Relaxed structures: GaS

Biaxial strain was applied to a sheet of GaS in its plane. Positive strain is tensile. Only the atoms relaxed in the strained cells.

A sheet of GaS, relaxed in PBEsol (ABINIT):
4
Lattice="3.5783 0 0 -1.7892 3.0989 0 0 0 17.6128" pbc="T T F"
S 0 2.066 6.505
Ga 0 0 7.59
Ga 0 0 10.023
S 1.789 1.033 11.108

A sheet of GaS, -3% biaxial strain in its plane, relaxed in PBEsol (ABINIT) (doubtful):
4
Lattice="3.47 0 0 -1.735 3.0051 0 0 0 17.6128" pbc="T T F"
S 0 2.003 6.454
Ga 0 0 7.591
Ga 0 0 10.022
S 1.735 1.002 11.158

A sheet of GaS, -1.5% biaxial strain in its plane, relaxed in PBEsol (ABINIT):
4
Lattice="3.5236 0 0 -1.7618 3.0516 0 0 0 17.6128" pbc="T T F"
S 0 2.034 6.474
Ga 0 0 7.588
Ga 0 0 10.024
S 1.762 1.017 11.138

A sheet of GaS, +1.5% biaxial strain in its plane, relaxed in PBEsol (ABINIT):
4
Lattice="3.631 0 0 -1.8155 3.1445 0 0 0 17.6128" pbc="T T F"
S 0 2.096 6.538
Ga 0 0 7.592
Ga 0 0 10.021
S 1.815 1.048 11.075

A sheet of GaS, +3% biaxial strain in its plane, relaxed in PBEsol (ABINIT):
4
Lattice="3.6846 0 0 -1.8423 3.191 0 0 0 17.6128" pbc="T T F"
S 0 2.127 6.557
Ga 0 0 7.59
Ga 0 0 10.023
S 1.842 1.064 11.055
